Pd6Ge2S (P-62m)

The starting structure is a calculated one from the Alexandria database (agm003500863).

Method
We optimised the atoms and lattice with plane-wave r2SCAN in our DFT code, keeping the symmetry. For comparison we relaxed it with PBEsol (our DFT code).

Computing times, on virtual CPUs of a shared AMD EPYC server
Method | k-points | One run
r2SCAN (our DFT code) | 6×6×10 | 97 s on 1 CPU
r2SCAN (GPAW) | 6×6×10 | not given
PBEsol (our DFT code) | 6×6×10 | 57 s on 1 CPU
MS-PBEl (VASP) | 6×6×10 | not given
MS2 (VASP) | 6×6×10 | not given
HSE06 (our DFT code) | 6×6×10 | 3.8 min on 8 CPUs
One run is the wall time to compute the 9-atom cell from scratch, at fixed geometry with those k-points, plus any analysis of its bands, orbitals and charges, which differs between methods.

The formation energy's elemental references include the S8 molecule. The resistivity is only the part that phonons cause in a perfect, ordered crystal, by the Boltzmann equation with harmonic phonons and no thermal expansion. In tests, half of 74 compounds measured 1.1 to 2 times r2SCAN's value, or 1.2 to 2.1 times PBEsol's, in part from their defects. A quarter measured more, carbides often several times as much, and a few about a third less than was computed. The mean over directions is the inverse of the mean conductivity, and is near a polycrystal's value.

Properties
Property | Method and value
Formation energy (eV/atom) | r2SCAN gives −0.391, PBEsol gives −0.440
Volume per atom (Å³) | r2SCAN gives 14.95, PBEsol gives 14.48
Resistivity from phonons at 300 K (mean over directions), in μΩ cm | PBEsol gives 29.4
Bulk modulus (GPa) | PBEsol gives 172

It has no band gap in r2SCAN. It has none in HSE06 either.

Stability
At 0 K, PBEsol finds no imaginary vibration in a supercell of 144 atoms, though the machine-learned potential MACE-MPA-0 finds it unstable, with imaginary vibration in a supercell of 72 atoms (down to 40i cm⁻¹).

Structure
The crystal is hexagonal (P-62m). Its primitive cell in POSCAR format:
Pd6Ge2S
1.0
6.8707 0 0
-3.4353 5.9502 0
0 0 3.2917
S Ge Pd
1 2 6
Direct
0 0 0.5
0.6667 0.3333 0
0.3333 0.6667 0
0 0.7167 0
0.7167 0 0
0.2833 0.2833 0
0 0.3837 0.5
0.3837 0 0.5
0.6163 0.6163 0.5